InCrFBr2 (P4/mmm)

The starting structure is a calculated one from the Alexandria database (agm001635895).

Method
VASP relaxed the cell in r2SCAN, with PBE PAW potentials (F, Cr, Br, In_d), a 520 eV cutoff, Gaussian smearing of 0.1 eV. A copy was also relaxed with PBEsol (GPAW) and the machine-learned potential CHGNet 0.3.0.

Computing times, on virtual CPUs of a shared Intel Xeon server
Method | k-points | One run
r2SCAN (VASP) | 7×7×10 | not given
r2SCAN (GPAW) | 7×7×10 | 2 min on 8 CPUs
PBEsol (GPAW) | 7×7×10 | 2.7 min on 2 CPUs
HSE06 (VASP) | 4×4×6 | not given
CHGNet 0.3.0 | n/a | under 1 s on 1 CPU
PBEsol+DMFT (w2dynamics) | 10×6×6 | not given
One run is the wall time to compute the 5-atom cell from scratch, at fixed geometry with those k-points, plus any analysis of its bands, orbitals and charges, which differs between methods. DMFT's k-points and times are for primitive cells, which can have fewer atoms, and one run covers its bands and all the iterations of its loop.

r2SCAN often misses the gap of magnetic compounds like this one. The formation energy's elemental references include the Br2 molecule. The density of states is a broadened average over interpolated bands, and can be 20% or more from the value at the Fermi level itself. Bulk InCrFBr2 was computed with parallel spins. At its relaxed geometry under PBEsol, the lower of two antiparallel starts ends about 80 meV per magnetic atom higher, and no other order was tried.

Properties
Property | Method and value
Formation energy (eV/atom) | r2SCAN gives −1.471, PBEsol gives −1.136
Spin moment per atom (μB) | r2SCAN gives 0.80, PBEsol gives 0.80
Volume per atom (Å³) | r2SCAN gives 23.55, PBEsol gives 22.36, CHGNet 0.3.0 gives 25.59
Bulk modulus (GPa) | PBEsol gives 48
Density of states within 0.4 eV of E_F (states/eV per atom) | r2SCAN gives 0.14, PBEsol gives 0.17
Shear modulus (GPa) | PBEsol gives 22

It has no band gap in r2SCAN, and the states at the Fermi level are mainly Cr d. Dynamical mean-field theory (PBEsol+DMFT in w2dynamics; U = 5.7 eV and J = 0.7 eV on Cr d; a static U of 3 eV on Br p and 12 eV on F p) describes the paramagnet at 600 K. Such results depend on U and J, and a gap is typically 0.6 eV off. The paramagnet is an insulator, whose states are 44% Cr d just below the gap and 71% just above. It has a gap of about 1.1 eV and unscreened d moments of up to 3.9 μB.

Stability
At 0 K, CHGNet 0.3.0 finds it unstable, with imaginary vibration at the zone centre (down to 66i cm⁻¹).

Structure
The crystal is tetragonal (P4/mmm). Its primitive cell in extended XYZ format, in Å:
5
Lattice="5.4582 0 0 0 5.4582 0 0 0 3.9516" pbc="T T T"
F 2.729 2.729 0
Cr 2.729 2.729 1.976
Br 0 2.729 1.976
Br 2.729 0 1.976
In 0 0 0